Relaxed structures: CaSc2FeO6

In CaSc2FeO6, every O atom was replaced by S or Se. Each began in the structure of CaSc2FeO6, and the atoms and the lattice relaxed within its symmetry.

CaSc2FeO6 (R-3), spin-polarized, relaxed in r2SCAN (VASP):
{"group": "R-3", "cell": {"a": 5.52, "c": 13.366}, "sites": [["Ca", "3b", 0, 0, 0.5], ["Fe", "3a", 0, 0, 0], ["O", "18f", 0.0069, 0.2788, 0.9149], ["Sc", "6c", 0, 0, 0.2053]]}

CaSc2FeS6 (R-3), spin-polarized, relaxed in PBEsol (VASP):
{"group": "R-3", "cell": {"a": 6.482, "c": 16.355}, "sites": [["Ca", "3b", 0, 0, 0.5], ["Fe", "3a", 0, 0, 0], ["S", "18f", 0.0116, 0.2994, 0.9223], ["Sc", "6c", 0, 0, 0.1812]]}

CaSc2FeSe6 (R-3), spin-polarized, relaxed in PBEsol (VASP):
{"group": "R-3", "cell": {"a": 6.694, "c": 17.336}, "sites": [["Ca", "3b", 0, 0, 0.5], ["Fe", "3a", 0, 0, 0], ["Sc", "6c", 0, 0, 0.1743], ["Se", "18f", 0.0154, 0.7033, 0.9245]]}
